Ta2Nb2Pt5 (Immm)

Ta2Nb2Pt5 was derived from Ta4Co5 (I4/mmm) by replacing Co by Pt, then replacing 50% of the Ta by Nb in an ordered pattern.

VASP relaxed the cell in r2SCAN, with PBE PAW potentials (Nb_sv, Ta_pv, Pt), a 450 eV cutoff, Gaussian smearing of 0.1 eV. A copy was also relaxed with the machine-learned potential PET-OMat-S.

Computing times, on virtual CPUs of a shared Intel Xeon server
Method | k-points | One run
r2SCAN (VASP) | 8×8×8 | not given
r2SCAN (GPAW) | 8×8×8 | 8.4 min on 8 CPUs
rSCAN (VASP) | 8×8×8 | not given
PET-OMat-S | n/a | under 1 s on 1 CPU
One run is the wall time to compute the 9-atom cell from scratch, at fixed geometry with those k-points, plus any analysis of its bands, orbitals and charges, which differs between methods.

The density of states is a broadened average over interpolated bands, and can be 20% or more from the value at the Fermi level itself. The k-mesh alone can make changes of about 3% in the density of states, so its trend here is hardly resolved.

The crystal is orthorhombic (Immm). Its primitive cell in extended XYZ format, in Å:
9
Lattice="-4.3858 4.349 1.924 4.3858 -4.349 1.924 4.3858 4.349 -1.924" pbc="T T T"
Pt 0 0 0
Pt 2.904 2.878 0
Pt 1.482 1.472 1.924
Pt 5.867 2.878 0
Pt -1.482 1.472 1.924
Ta 2.83 0 0
Ta 5.942 0 0
Nb 0 2.848 0
Nb 0 5.851 0

At 0 K, PET-OMat-S finds no imaginary vibration in a supercell of 72 atoms.

Method | Formation energy (eV/atom) | Volume per atom (Å³) | Bulk modulus (GPa) | Density of states within 0.4 eV of E_F (states/eV per atom)
r2SCAN | −0.546 | 16.31 | n/a | 0.87
PET-OMat-S | −0.524 | 16.60 | 219 | n/a

It has no band gap in r2SCAN, and the states at the Fermi level are mainly Pt d, Nb d and Ta d.